Computed properties of BaSe3 (Aea2)

This crystal was built from BaS3 (Aea2) by replacing S by Se.

r2SCAN: meta-GGA DFT (our DFT code), gave the structure
HSE06: hybrid DFT (VASP), at the r2SCAN geometry
PBEsol: plane-wave DFT (our DFT code), relaxed for itself
DSH+SOC: dielectric-dependent hybrid DFT (our DFT code), at the r2SCAN geometry

Computing times, on virtual CPUs of a shared AMD EPYC server
Method | k-points | One run
r2SCAN (our DFT code) | 4×4×4 | 69 s on 1 CPU
PBEsol (our DFT code) | 4×4×4 | 36 s on 1 CPU
r2SCAN+D3(BJ) (our DFT code) | 4×4×4 | 42 s on 1 CPU
LMBJ (VASP) | 4×4×4 | not given
HSE06 (VASP) | 2×3×3 | not given
DSH+SOC (our DFT code) | 2×3×3 | 4.1 min on 4 CPUs
One run is the wall time to compute the 8-atom cell from scratch, at fixed geometry with those k-points, plus any analysis of its bands, orbitals and charges, which differs between methods. One run of DSH+SOC (our DFT code) leaves out the run for its permittivity.

DSH is the doubly screened hybrid on PBE, with full exact exchange at short range, a share 1/ε∞ at long range, and a range that follows from the valence electrons' density. By the cell's electronic permittivity in r2SCAN, 1/ε∞ is 17.3%.

Orthorhombic, Aea2 (No. 41), with a = 7.361 Å, b = 8.918 Å, c = 7.962 Å
Se 4a (0, 0, 0.467), 8b (0.354, 0.173, 0.149)
Ba 4a (0, 0, 0.993)

Property | r2SCAN | HSE06 | PBEsol | DSH+SOC
Band gap (eV) | 0.81 | 1.42 | 0.37 | 1.85
Formation energy (eV/atom) | −1.202 | n/a | −1.014 | n/a
Volume per atom (Å³) | 32.67 | n/a | 30.60 | n/a
Harmonic-mean electron mass (m_e) | 0.629 | n/a | 0.450 | n/a
Harmonic-mean hole mass (m_e) | 0.67 | n/a | 0.50 | n/a

In r2SCAN the gap is direct; the valence edge is mainly Se p; the conduction edge is mainly Se p.

A sample of this composition has been made, with a cell that fits P-421m (Hulliger et al., 1981).

At 0 K, r2SCAN finds no imaginary vibration at the zone centre, though PBEsol finds it unstable against strain.